Relaxed structures: YbFe2

One point defect at a time was put into YbFe2: Fe vacancy; Fe-on-Yb antisite; H interstitial. The perfect cell has 24 atoms. Its lattice was held, and the atoms relaxed.

YbFe2 (Fd-3m), spin-polarized, relaxed in PBEsol:
{"group": "Fd-3m", "origin": 2, "cell": {"a": 7.016}, "sites": [["Fe", "16c", 0, 0, 0], ["Yb", "8b", 0.125, 0.125, 0.625]]}

A neutral Fe vacancy in YbFe2 (Fd-3m), 24-atom cell, spin-polarized, relaxed in PBEsol:
{"group": "R-3m", "cell": {"a": 9.921, "c": 12.151}, "sites": [["Fe", "9e", 0, 0.5, 0], ["Fe", "18g", 0, 0.2517, 0.5], ["Fe", "18h", 0.0829, 0.1659, 0.1794], ["Yb", "6c", 0, 0, 0.3785], ["Yb", "18h", 0.0095, 0.5048, 0.6259]]}

A neutral Fe-on-Yb antisite in YbFe2 (Fd-3m), 24-atom cell, spin-polarized, relaxed in PBEsol:
{"group": "P-43m", "cell": {"a": 7.016}, "sites": [["Fe", "1b", 0.5, 0.5, 0.5], ["Fe", "4e", 0.126, 0.126, 0.874], ["Fe", "12i", 0.133, 0.379, 0.621], ["Yb", "3d", 0, 0, 0.5], ["Yb", "4e", 0.255, 0.255, 0.255]]}

A neutral H interstitial in YbFe2 (Fd-3m), 24-atom cell, spin-polarized, relaxed in PBEsol:
{"group": "R3m", "cell": {"a": 9.921, "c": 12.151}, "sites": [["Fe", "3a", 0, 0, 0.6285], ["Fe", "9b", 0.0014, 0.5007, 0.6252], ["Fe", "9b", 0.0833, 0.1666, 0.7928], ["Fe", "9b", 0.178, 0.089, 0.4621], ["Fe", "18c", 0.0842, 0.4165, 0.7933], ["H", "3a", 0, 0, 0.4128], ["Yb", "3a", 0, 0, 0.245], ["Yb", "3a", 0, 0, 0.9991], ["Yb", "9b", 0.0008, 0.5004, 0.2518], ["Yb", "9b", 0.0022, 0.5011, 0.003]]}
